Relaxed structures: Co3Si

Films of Co3Si with (0001) faces were cut to different thicknesses. Each has the bulk's composition, and bare surfaces. The in-plane lattice was held at the bulk's, and all atoms relaxed.

Co3Si (P63/mmc), spin-polarized, relaxed in PBEsol (Quantum ESPRESSO):
{"group": "P6_3/mmc", "cell": {"a": 4.919, "c": 3.93}, "sites": [["Co", "6h", 0.1679, 0.3358, 0.75], ["Si", "2c", "1/3", "2/3", 0.25]]}

The (0001) surface of Co3Si (P63/mmc), 3.9 Å film, spin-polarized, relaxed in PBEsol (Quantum ESPRESSO):
8
Lattice="4.9188 0 0 -2.4594 4.2598 0 0 0 14.9648" pbc="T T F"
Si 0 2.84 6.44
Co 1.227 0.709 6.529
Co 3.691 0.709 6.529
Co 2.459 2.843 6.529
Co 0 1.417 8.436
Co -1.232 3.551 8.436
Co 1.232 3.551 8.436
Si 2.459 1.42 8.524

The (0001) surface of Co3Si (P63/mmc), 5.9 Å film, spin-polarized, relaxed in PBEsol (Quantum ESPRESSO):
12
Lattice="4.9188 0 0 -2.4594 4.2598 0 0 0 16.9296" pbc="T T F"
Si 0 2.84 6.429
Co 1.229 0.71 6.531
Co 3.69 0.71 6.531
Co 2.459 2.841 6.531
Co 0 1.444 8.465
Si 2.459 1.42 8.465
Co -1.209 3.538 8.465
Co 1.209 3.538 8.465
Co 1.229 0.71 10.398
Co 3.69 0.71 10.398
Co 2.459 2.841 10.398
Si 0 2.84 10.501

The (0001) surface of Co3Si (P63/mmc), 7.9 Å film, spin-polarized, relaxed in PBEsol (Quantum ESPRESSO):
16
Lattice="4.9188 0 0 -2.4594 4.2598 0 0 0 18.8943" pbc="T T F"
Si 0 2.84 6.437
Co 1.232 0.711 6.521
Co 3.687 0.711 6.521
Co 2.459 2.838 6.521
Co 0 1.434 8.458
Si 2.459 1.42 8.472
Co -1.218 3.543 8.458
Co 1.218 3.543 8.458
Co 1.242 0.717 10.437
Co 3.677 0.717 10.437
Si 0 2.84 10.423
Co 2.459 2.826 10.437
Co 0 1.422 12.373
Co -1.228 3.549 12.373
Co 1.228 3.549 12.373
Si 2.459 1.42 12.457
